Computed properties of Y5Ge4 (C2/m)

This crystal was derived from La5Si4 (C2/m) by replacing Si by Ga, then replacing La by Y, then replacing Ga by Ge.

Method
The geometry is from r2SCAN (our DFT code, 500 eV cutoff) under symmetry constraints. Values from the hybrid HSE06 (our DFT code), PBEsol (our DFT code) and the machine-learned potential MACE-MPA-0 follow a separate relaxation.

Computing times, on virtual CPUs of a shared AMD EPYC server
Method | k-points | One run
r2SCAN (our DFT code) | 8×8×4 | 85 s on 1 CPU
r2SCAN (VASP) | 8×8×4 | not given
PBEsol (our DFT code) | 8×8×4 | 56 s on 1 CPU
r2SCAN+D3(BJ)-ATM (our DFT code) | 8×8×4 | 43 s on 1 CPU
HSE06 (our DFT code) | 8×8×4 | 52 s on 8 CPUs
MACE-MPA-0 | n/a | under 1 s on 1 CPU
One run is the wall time to compute the 9-atom cell from scratch, at fixed geometry with those k-points, plus any analysis of its bands, orbitals and charges, which differs between methods.

HSE06 tends to make a metal's bands too wide and its moments too large, so a GGA is often nearer to measurement. The density of states is a broadened average over interpolated bands, and can be 20% or more from the value at the Fermi level itself.

Structure
Monoclinic, C2/m (No. 12), with a = 10.849 Å, b = 4.310 Å, c = 9.882 Å, β = 111.9°
Ge 4i (0.3695, 0, 0.390), 4i (0.4537, 0, 0.167)
Y 2a (0, 0, 0), 4i (0.0972, 0, 0.391), 4i (0.7556, 0, 0.170)

Properties
Formation energy (eV/atom): r2SCAN gives −0.915, HSE06 gives −0.917, PBEsol gives −0.889, MACE-MPA-0 gives −0.823
Volume per atom (Å³): r2SCAN gives 23.82, HSE06 gives 23.77, PBEsol gives 22.97, MACE-MPA-0 gives 24.04
Bulk modulus (GPa): MACE-MPA-0 gives 69
Density of states within 0.4 eV of E_F (states/eV per atom): r2SCAN gives 0.54, HSE06 gives 0.46, PBEsol gives 0.60

It has no band gap in r2SCAN, and the states at the Fermi level are mainly Y d. It has none in HSE06 either.

Stability
At 0 K, MACE-MPA-0 finds no imaginary vibration in a supercell of 36 atoms.